Computed properties of ZrPCl (R-3m)

ZrPCl was modelled from ZrNCl (R-3m) by replacing N by P.

r2SCAN+D3(BJ): meta-GGA DFT (VASP), gave the structure
rev-vdW-DF2: plane-wave DFT (VASP), relaxed for itself
LDA: plane-wave DFT (Quantum ESPRESSO), at the r2SCAN+D3(BJ) geometry

Computing times, on virtual CPUs of a shared Intel Xeon server
Method | k-points | One run
r2SCAN+D3(BJ) (VASP) | 10×10×10 | not given
rev-vdW-DF2 (VASP) | 10×10×10 | not given
LDA (Quantum ESPRESSO) | 10×10×10 | 4.7 min on 2 CPUs
r2SCAN (VASP) | 10×10×10 | not given
One run is the wall time to compute the 6-atom cell from scratch, at fixed geometry with those k-points, plus any analysis of its bands, orbitals and charges, which differs between methods.

The formation energy's elemental references include orthorhombic P.

data_ZrPCl
_symmetry_space_group_name_H-M 'R-3m'
_symmetry_Int_Tables_number 166
_cell_length_a 3.898
_cell_length_b 3.898
_cell_length_c 29.946
_cell_angle_alpha 90
_cell_angle_beta 90
_cell_angle_gamma 120
loop_
_atom_site_label
_atom_site_fract_x
_atom_site_fract_y
_atom_site_fract_z
P1 0 0 0.1906
Cl1 0 0 0.381
Zr1 0 0 0.1027

Property | r2SCAN+D3(BJ) | rev-vdW-DF2 | LDA
Band gap (eV) | 0.76 | 0.38 | 0.52
Formation energy (eV/atom) | −1.351 | −1.228 | n/a
Volume per atom (Å³) | 21.90 | 21.73 | n/a

In r2SCAN+D3(BJ) the gap is indirect; the valence edge is mainly Zr d and P p; the conduction edge is mainly Zr d. Local-orbital LDA in the program CP2K disagrees on the volume per atom, giving 19.26 Å³.

At 0 K, local-orbital LDA in the program CP2K finds it unstable against strain.